Computed properties of NiInSn (Ima2)

NiInSn was built from AgInSn (Ima2) by replacing Ag by Ni.

Method
Structure relaxed by r2SCAN in a DFT program. Relaxed separately: the hybrid HSE06, PBEsol and the machine-learned potential PET-OMat-S.

Computing times, on virtual CPUs of a shared AMD EPYC server
Method | k-points | One run
r2SCAN | 8×8×8 | 87 s on 1 CPU
PBEsol | 8×8×8 | 59 s on 1 CPU
r2SCAN+rVV10 | 8×8×8 | 70 s on 1 CPU
HSE06 | 7×7×7 | 56 s on 6 CPUs
PET-OMat-S | n/a | under 1 s on 1 CPU
PBEsol+DMFT (w2dynamics) | 8×8×8 | not given
One run is the wall time to compute the 6-atom cell from scratch, at fixed geometry with those k-points, plus any analysis of its bands, orbitals and charges, which differs between methods. DMFT's k-points and times are for primitive cells, which can have fewer atoms, and one run covers its bands and all the iterations of its loop.

The properties listed below are for a state with no moment on Ni. HSE06 tends to make a metal's bands too wide and its moments too large, so a GGA is often nearer to measurement. The density of states is a broadened average over interpolated bands, and can be 20% or more from the value at the Fermi level itself.

Structure
The crystal is orthorhombic (Ima2). Its primitive cell in fractional coordinates:
a, b, c = 5.268, 5.268, 5.268 Å; α, β, γ = 117.79°, 105.46°, 105.49°
Ni 0.0014 0.0014 0
Ni 0.0014 0.5014 0.5
In 0.8351 0.4182 0.9169
In 0.5013 0.9182 0.0831
Sn 0.5028 0.5843 0.4185
Sn 0.1658 0.0843 0.5815

Properties
Formation energy (eV/atom): r2SCAN gives −0.103, HSE06 gives −0.169, PBEsol gives −0.192, PET-OMat-S gives −0.141
Volume per atom (Å³): r2SCAN gives 18.45, HSE06 gives 18.42, PBEsol gives 18.13, PET-OMat-S gives 19.02
Bulk modulus (GPa): PBEsol gives 102, PET-OMat-S gives 81
Density of states at E_F (states/eV per atom): r2SCAN gives 0.48, HSE06 gives 0.36, PBEsol gives 0.49
Highest phonon at Γ (cm⁻¹): r2SCAN gives 194, HSE06 gives 193, PBEsol gives 201, PET-OMat-S gives 181

It has no band gap in r2SCAN, and the states at the Fermi level are mainly Ni d and Sn p. It has none in HSE06 either. With 10×10×10 k-points in place of 8×8×8, r2SCAN gives a density of states at E_F of 0.43 states/eV per atom. Dynamical mean-field theory (PBEsol+DMFT in w2dynamics; U = 8.5 eV and J = 0.93 eV on Ni d) describes the paramagnet at 600 K. Such results depend on U and J. The paramagnet is a Fermi liquid. It has a mass enhancement of 1.2 and no large unscreened d moment.

Stability
At 0 K, r2SCAN finds no imaginary vibration at the zone centre.